Relaxed structures: PtAl

In PtAl, every Pt atom was replaced by Co or Pd. Each began in the structure of PtAl, and the atoms and the lattice relaxed within its symmetry.

CoAl (P213), held on the lattice of PtAl, spin-polarized, relaxed in PBEsol (our DFT code):
{"group": "P2_13", "cell": {"a": 4.869}, "sites": [["Al", "4a", 0.1561, 0.3439, 0.6561], ["Co", "4a", 0.139, 0.139, 0.139]]}

CoAl (P213), held on the lattice of PtAl, spin-polarized, relaxed in PBE (VASP):
{"group": "P2_13", "cell": {"a": 4.915}, "sites": [["Al", "4a", 0.1557, 0.3443, 0.6557], ["Co", "4a", 0.1388, 0.1388, 0.1388]]}
